Relaxed structures: BaMg2Ag2Ga2

In BaMg2Ag2Ga2, one Ga atom in 8 was replaced by Al, Zn or In. All runs used one cell of 28 atoms, in which the atoms and the lattice relaxed.

BaMg2Ag2Ga2 (R-3m), relaxed in r2SCAN:
{"group": "R-3m", "cell": {"a": 4.57, "c": 27.048}, "sites": [["Ag", "6c", 0, 0, 0.4409], ["Ba", "3a", 0, 0, 0], ["Ga", "6c", 0, 0, 0.2475], ["Mg", "6c", 0, 0, 0.1393]]}

BaMg2Ag2Ga2 (R-3m), relaxed in PBEsol:
{"group": "R-3m", "cell": {"a": 4.535, "c": 26.586}, "sites": [["Ag", "6c", 0, 0, 0.4408], ["Ba", "3a", 0, 0, 0], ["Ga", "6c", 0, 0, 0.2491], ["Mg", "6c", 0, 0, 0.1391]]}

BaMg2Ag2Ga2 (R-3m), relaxed in r2SCAN+D3(BJ):
{"group": "R-3m", "cell": {"a": 4.541, "c": 26.747}, "sites": [["Ag", "6c", 0, 0, 0.4411], ["Ba", "3a", 0, 0, 0], ["Ga", "6c", 0, 0, 0.2478], ["Mg", "6c", 0, 0, 0.1394]]}

BaMg2Ag2Ga2 (R-3m), relaxed in HSE06:
{"group": "R-3m", "cell": {"a": 4.594, "c": 27.378}, "sites": [["Ag", "6c", 0, 0, 0.4394], ["Ba", "3a", 0, 0, 0], ["Ga", "6c", 0, 0, 0.2482], ["Mg", "6c", 0, 0, 0.1393]]}

Al substituting for Ga in BaMg2Ag2Ga2 (R-3m), 1 in 8, relaxed in r2SCAN:
{"group": "R3m", "cell": {"a": 9.146, "c": 27.116}, "sites": [["Ag", "3a", 0, 0, 0.441], ["Ag", "3a", 0, 0, 0.5593], ["Ag", "9b", 0.0021, 0.5011, 0.4401], ["Ag", "9b", 0.1669, 0.3337, 0.8921], ["Al", "3a", 0, 0, 0.7544], ["Ba", "3a", 0, 0, 0.0004], ["Ba", "9b", 0.0037, 0.5019, 0.9993], ["Ga", "3a", 0, 0, 0.2469], ["Ga", "9b", 0.0001, 0.5001, 0.7526], ["Ga", "9b", 0.0003, 0.5002, 0.2476], ["Mg", "3a", 0, 0, 0.1392], ["Mg", "3a", 0, 0, 0.8626], ["Mg", "9b", 0.0008, 0.5004, 0.1398], ["Mg", "9b", 0.1667, 0.3334, 0.1939]]}

Al substituting for Ga in BaMg2Ag2Ga2 (R-3m), 1 in 8, relaxed in PBEsol:
{"group": "R3m", "cell": {"a": 9.074, "c": 26.638}, "sites": [["Ag", "3a", 0, 0, 0.4408], ["Ag", "3a", 0, 0, 0.5588], ["Ag", "9b", 0.0003, 0.5002, 0.4414], ["Ag", "9b", 0.1676, 0.3353, 0.8931], ["Al", "3a", 0, 0, 0.2476], ["Ba", "3a", 0, 0, 0.9996], ["Ba", "9b", 0.1686, 0.3373, 0.3341], ["Ga", "3a", 0, 0, 0.7515], ["Ga", "9b", 0, 0.5, 0.249], ["Ga", "9b", 0.1669, 0.3338, 0.084], ["Mg", "3a", 0, 0, 0.1373], ["Mg", "3a", 0, 0, 0.8611], ["Mg", "9b", 0.0001, 0.5, 0.1391], ["Mg", "9b", 0.1671, 0.3341, 0.1937]]}

Al substituting for Ga in BaMg2Ag2Ga2 (R-3m), 1 in 8, relaxed in r2SCAN+D3(BJ):
{"group": "R3m", "cell": {"a": 9.082, "c": 26.855}, "sites": [["Ag", "3a", 0, 0, 0.4407], ["Ag", "3a", 0, 0, 0.5597], ["Ag", "9b", 0.0021, 0.5011, 0.44], ["Ag", "9b", 0.1669, 0.3337, 0.8922], ["Al", "3a", 0, 0, 0.7541], ["Ba", "3a", 0, 0, 0.0004], ["Ba", "9b", 0.0039, 0.502, 0.9993], ["Ga", "3a", 0, 0, 0.2473], ["Ga", "9b", 0.0002, 0.5001, 0.7521], ["Ga", "9b", 0.0004, 0.5002, 0.248], ["Mg", "3a", 0, 0, 0.1392], ["Mg", "3a", 0, 0, 0.8626], ["Mg", "9b", 0.0009, 0.5005, 0.1399], ["Mg", "9b", 0.1668, 0.3335, 0.1939]]}

Al substituting for Ga in BaMg2Ag2Ga2 (R-3m), 1 in 8, relaxed in HSE06:
{"group": "R3m", "cell": {"a": 9.205, "c": 27.332}, "sites": [["Ag", "3a", 0, 0, 0.4406], ["Ag", "3a", 0, 0, 0.5598], ["Ag", "9b", 0.0018, 0.5009, 0.4396], ["Ag", "9b", 0.1668, 0.3337, 0.8926], ["Al", "3a", 0, 0, 0.7538], ["Ba", "3a", 0, 0, 0.0003], ["Ba", "9b", 0.003, 0.5015, 0.9994], ["Ga", "3a", 0, 0, 0.2476], ["Ga", "9b", 0, 0.5, 0.752], ["Ga", "9b", 0.0003, 0.5002, 0.2482], ["Mg", "3a", 0, 0, 0.1392], ["Mg", "3a", 0, 0, 0.8624], ["Mg", "9b", 0.0005, 0.5003, 0.1397], ["Mg", "9b", 0.1667, 0.3334, 0.194]]}

Zn substituting for Ga in BaMg2Ag2Ga2 (R-3m), 1 in 8, relaxed in r2SCAN:
{"group": "R3m", "cell": {"a": 9.151, "c": 26.98}, "sites": [["Ag", "3a", 0, 0, 0.4459], ["Ag", "3a", 0, 0, 0.5656], ["Ag", "9b", 0.1679, 0.3357, 0.8898], ["Ag", "9b", 0.1679, 0.3358, 0.7714], ["Ba", "3a", 0, 0, 0.0019], ["Ba", "9b", 0.0065, 0.5032, 0.999], ["Ga", "3a", 0, 0, 0.2473], ["Ga", "9b", 0.1669, 0.3337, 0.5803], ["Ga", "9b", 0.168, 0.3361, 0.0851], ["Mg", "3a", 0, 0, 0.1409], ["Mg", "3a", 0, 0, 0.8665], ["Mg", "9b", 0.1687, 0.3374, 0.4716], ["Mg", "9b", 0.1701, 0.3401, 0.1932], ["Zn", "3a", 0, 0, 0.7608]]}

Zn substituting for Ga in BaMg2Ag2Ga2 (R-3m), 1 in 8, relaxed in PBEsol:
{"group": "R3m", "cell": {"a": 9.081, "c": 26.523}, "sites": [["Ag", "3a", 0, 0, 0.4461], ["Ag", "3a", 0, 0, 0.5649], ["Ag", "9b", 0.1677, 0.3354, 0.8903], ["Ag", "9b", 0.1682, 0.3364, 0.7714], ["Ba", "3a", 0, 0, 0.0017], ["Ba", "9b", 0.0049, 0.5024, 0.999], ["Ga", "3a", 0, 0, 0.2489], ["Ga", "9b", 0.1671, 0.3341, 0.582], ["Ga", "9b", 0.1684, 0.3367, 0.0837], ["Mg", "3a", 0, 0, 0.1405], ["Mg", "3a", 0, 0, 0.8657], ["Mg", "9b", 0.1691, 0.3382, 0.4713], ["Mg", "9b", 0.1698, 0.3396, 0.1936], ["Zn", "3a", 0, 0, 0.7582]]}

Zn substituting for Ga in BaMg2Ag2Ga2 (R-3m), 1 in 8, relaxed in r2SCAN+D3(BJ):
{"group": "R3m", "cell": {"a": 9.089, "c": 26.699}, "sites": [["Ag", "3a", 0, 0, 0.4359], ["Ag", "3a", 0, 0, 0.5552], ["Ag", "9b", 0.002, 0.501, 0.4429], ["Ag", "9b", 0.0023, 0.5011, 0.5614], ["Ba", "3a", 0, 0, 0.9985], ["Ba", "9b", 0.1695, 0.339, 0.3341], ["Ga", "3a", 0, 0, 0.7523], ["Ga", "9b", 0.0023, 0.5012, 0.2487], ["Ga", "9b", 0.1667, 0.3333, 0.086], ["Mg", "3a", 0, 0, 0.1342], ["Mg", "3a", 0, 0, 0.8594], ["Mg", "9b", 0.0028, 0.5014, 0.8616], ["Mg", "9b", 0.005, 0.5025, 0.1402], ["Zn", "3a", 0, 0, 0.24]]}

Zn substituting for Ga in BaMg2Ag2Ga2 (R-3m), 1 in 8, relaxed in HSE06:
{"group": "R3m", "cell": {"a": 9.222, "c": 27.214}, "sites": [["Ag", "3a", 0, 0, 0.4432], ["Ag", "3a", 0, 0, 0.566], ["Ag", "9b", 0.1677, 0.3355, 0.8912], ["Ag", "9b", 0.1683, 0.3366, 0.7711], ["Ba", "3a", 0, 0, 0.0022], ["Ba", "9b", 0.009, 0.5045, 0.9988], ["Ga", "3a", 0, 0, 0.2474], ["Ga", "9b", 0.0004, 0.5002, 0.2473], ["Ga", "9b", 0.1679, 0.3358, 0.0845], ["Mg", "3a", 0, 0, 0.1405], ["Mg", "3a", 0, 0, 0.8675], ["Mg", "9b", 0.1673, 0.3347, 0.4714], ["Mg", "9b", 0.1694, 0.3389, 0.1931], ["Zn", "3a", 0, 0, 0.761]]}

In substituting for Ga in BaMg2Ag2Ga2 (R-3m), 1 in 8, relaxed in r2SCAN:
{"group": "R3m", "cell": {"a": 9.181, "c": 27.212}, "sites": [["Ag", "3a", 0, 0, 0.4345], ["Ag", "3a", 0, 0, 0.554], ["Ag", "9b", 0.0011, 0.5006, 0.5606], ["Ag", "9b", 0.1695, 0.3389, 0.7791], ["Ba", "3a", 0, 0, 0.9997], ["Ba", "9b", 0.0067, 0.5033, 0.9985], ["Ga", "3a", 0, 0, 0.2465], ["Ga", "9b", 0.0014, 0.5007, 0.7525], ["Ga", "9b", 0.0016, 0.5008, 0.2472], ["In", "3a", 0, 0, 0.7488], ["Mg", "3a", 0, 0, 0.1391], ["Mg", "3a", 0, 0, 0.8608], ["Mg", "9b", 0.0056, 0.5028, 0.8609], ["Mg", "9b", 0.01, 0.505, 0.1399]]}

In substituting for Ga in BaMg2Ag2Ga2 (R-3m), 1 in 8, relaxed in PBEsol:
{"group": "R3m", "cell": {"a": 9.11, "c": 26.741}, "sites": [["Ag", "3a", 0, 0, 0.4338], ["Ag", "3a", 0, 0, 0.5542], ["Ag", "9b", 0.0013, 0.5006, 0.5609], ["Ag", "9b", 0.1693, 0.3385, 0.779], ["Ba", "3a", 0, 0, 0.9995], ["Ba", "9b", 0.0075, 0.5038, 0.9986], ["Ga", "3a", 0, 0, 0.2482], ["Ga", "9b", 0.0023, 0.5011, 0.2488], ["Ga", "9b", 0.0023, 0.5012, 0.751], ["In", "3a", 0, 0, 0.7472], ["Mg", "3a", 0, 0, 0.1388], ["Mg", "3a", 0, 0, 0.861], ["Mg", "9b", 0.0056, 0.5028, 0.8613], ["Mg", "9b", 0.01, 0.505, 0.1395]]}

In substituting for Ga in BaMg2Ag2Ga2 (R-3m), 1 in 8, relaxed in r2SCAN+D3(BJ):
{"group": "R3m", "cell": {"a": 9.12, "c": 26.928}, "sites": [["Ag", "3a", 0, 0, 0.4354], ["Ag", "3a", 0, 0, 0.5545], ["Ag", "9b", 0.0011, 0.5006, 0.5603], ["Ag", "9b", 0.1695, 0.3391, 0.7787], ["Ba", "3a", 0, 0, 0.9999], ["Ba", "9b", 0.0074, 0.5037, 0.9985], ["Ga", "3a", 0, 0, 0.2467], ["Ga", "9b", 0.0012, 0.5006, 0.7522], ["Ga", "9b", 0.0016, 0.5008, 0.2478], ["In", "3a", 0, 0, 0.7482], ["Mg", "3a", 0, 0, 0.1394], ["Mg", "3a", 0, 0, 0.8609], ["Mg", "9b", 0.0049, 0.5025, 0.8608], ["Mg", "9b", 0.009, 0.5045, 0.1401]]}

In substituting for Ga in BaMg2Ag2Ga2 (R-3m), 1 in 8, relaxed in HSE06:
{"group": "R3m", "cell": {"a": 9.229, "c": 27.524}, "sites": [["Ag", "3a", 0, 0, 0.4321], ["Ag", "3a", 0, 0, 0.5544], ["Ag", "9b", 0.0011, 0.5005, 0.5622], ["Ag", "9b", 0.1695, 0.3389, 0.7783], ["Ba", "3a", 0, 0, 0.9997], ["Ba", "9b", 0.0058, 0.5029, 0.9986], ["Ga", "3a", 0, 0, 0.2471], ["Ga", "9b", 0.0018, 0.5009, 0.7518], ["Ga", "9b", 0.0023, 0.5011, 0.2478], ["In", "3a", 0, 0, 0.7487], ["Mg", "3a", 0, 0, 0.1389], ["Mg", "3a", 0, 0, 0.8607], ["Mg", "9b", 0.0067, 0.5033, 0.8609], ["Mg", "9b", 0.0118, 0.5059, 0.1398]]}
